Relaxed structures: SnGe5Se2Te4

A uniaxial stress strained SnGe5Se2Te4 along [001]. Positive strain is tensile. Indices refer to the conventional cell of the ordered crystal (Cm). The atoms and the rest of the lattice relaxed, so that the only stress is the imposed one.

SnGe5Se2Te4 (Cm), relaxed in PBE (GPAW):
{"group": "Cm", "cell": {"a": 14.077, "b": 4.183, "c": 12.086, "beta": 112.61}, "sites": [["Ge", "2a", 0.0014, 0, 0.0107], ["Ge", "2a", 0.1654, 0.5, 0.3431], ["Ge", "2a", 0.1683, 0.5, 0.8407], ["Ge", "2a", 0.334, 0, 0.6678], ["Ge", "2a", 0.3424, 0, 0.1664], ["Se", "2a", 0.1588, 0.5, 0.5606], ["Se", "2a", 0.4748, 0.5, 0.2175], ["Sn", "2a", 0.0111, 0, 0.4983], ["Te", "2a", 0.1514, 0.5, 0.0662], ["Te", "2a", 0.3113, 0, 0.3928], ["Te", "2a", 0.3157, 0, 0.8972], ["Te", "2a", 0.4814, 0.5, 0.7337]]}

SnGe5Se2Te4 (Cm), -2% uniaxial strain along [001], relaxed in PBE (GPAW):
{"group": "Cm", "cell": {"a": 14.171, "b": 4.176, "c": 11.846, "beta": 113.18}, "sites": [["Ge", "2a", 0.0033, 0, 0.0072], ["Ge", "2a", 0.1653, 0.5, 0.3407], ["Ge", "2a", 0.1689, 0.5, 0.8352], ["Ge", "2a", 0.3338, 0, 0.6643], ["Ge", "2a", 0.3436, 0, 0.1649], ["Se", "2a", 0.1581, 0.5, 0.566], ["Se", "2a", 0.4748, 0.5, 0.2204], ["Sn", "2a", 0.0114, 0, 0.4965], ["Te", "2a", 0.1515, 0.5, 0.0679], ["Te", "2a", 0.3102, 0, 0.396], ["Te", "2a", 0.3149, 0, 0.8993], ["Te", "2a", 0.4803, 0.5, 0.7365]]}

SnGe5Se2Te4 (Cm), -1% uniaxial strain along [001], relaxed in PBE (GPAW):
{"group": "Cm", "cell": {"a": 14.116, "b": 4.179, "c": 11.966, "beta": 112.82}, "sites": [["Ge", "2a", 0.0022, 0, 0.0091], ["Ge", "2a", 0.1655, 0.5, 0.3424], ["Ge", "2a", 0.1685, 0.5, 0.8383], ["Ge", "2a", 0.3339, 0, 0.6661], ["Ge", "2a", 0.3429, 0, 0.1656], ["Se", "2a", 0.1585, 0.5, 0.5631], ["Se", "2a", 0.4748, 0.5, 0.2187], ["Sn", "2a", 0.0111, 0, 0.4975], ["Te", "2a", 0.1514, 0.5, 0.0669], ["Te", "2a", 0.311, 0, 0.3943], ["Te", "2a", 0.3153, 0, 0.8981], ["Te", "2a", 0.4809, 0.5, 0.7349]]}

SnGe5Se2Te4 (Cm), +1% uniaxial strain along [001], relaxed in PBE (GPAW):
{"group": "Cm", "cell": {"a": 14.039, "b": 4.186, "c": 12.208, "beta": 112.4}, "sites": [["Ge", "2a", 0.0007, 0, 0.0124], ["Ge", "2a", 0.1652, 0.5, 0.3435], ["Ge", "2a", 0.168, 0.5, 0.8429], ["Ge", "2a", 0.334, 0, 0.6697], ["Ge", "2a", 0.3419, 0, 0.1672], ["Se", "2a", 0.1591, 0.5, 0.5582], ["Se", "2a", 0.4749, 0.5, 0.2165], ["Sn", "2a", 0.011, 0, 0.4989], ["Te", "2a", 0.1515, 0.5, 0.0657], ["Te", "2a", 0.3116, 0, 0.391], ["Te", "2a", 0.316, 0, 0.8965], ["Te", "2a", 0.482, 0.5, 0.7325]]}

SnGe5Se2Te4 (Cm), +2% uniaxial strain along [001], relaxed in PBE (GPAW):
{"group": "Cm", "cell": {"a": 14.003, "b": 4.187, "c": 12.329, "beta": 112.2}, "sites": [["Ge", "2a", 0.0002, 0, 0.0141], ["Ge", "2a", 0.1648, 0.5, 0.3436], ["Ge", "2a", 0.1678, 0.5, 0.8452], ["Ge", "2a", 0.3342, 0, 0.6716], ["Ge", "2a", 0.3413, 0, 0.168], ["Se", "2a", 0.1594, 0.5, 0.5556], ["Se", "2a", 0.475, 0.5, 0.2157], ["Sn", "2a", 0.0109, 0, 0.4994], ["Te", "2a", 0.1517, 0.5, 0.0653], ["Te", "2a", 0.3116, 0, 0.3892], ["Te", "2a", 0.3165, 0, 0.896], ["Te", "2a", 0.4826, 0.5, 0.7313]]}

SnGe5Se2Te4 (Cm), +2% uniaxial strain along [001], other dimensions held, relaxed in PBE (GPAW):
{"group": "Cm", "cell": {"a": 14.119, "b": 4.183, "c": 12.328, "beta": 113.02}, "sites": [["Ge", "2a", 0.0003, 0, 0.0138], ["Ge", "2a", 0.165, 0.5, 0.3433], ["Ge", "2a", 0.1675, 0.5, 0.8449], ["Ge", "2a", 0.3339, 0, 0.671], ["Ge", "2a", 0.3418, 0, 0.168], ["Se", "2a", 0.1593, 0.5, 0.5554], ["Se", "2a", 0.4755, 0.5, 0.2164], ["Sn", "2a", 0.0107, 0, 0.4992], ["Te", "2a", 0.1518, 0.5, 0.0653], ["Te", "2a", 0.3118, 0, 0.3898], ["Te", "2a", 0.3162, 0, 0.8961], ["Te", "2a", 0.4823, 0.5, 0.7318]]}
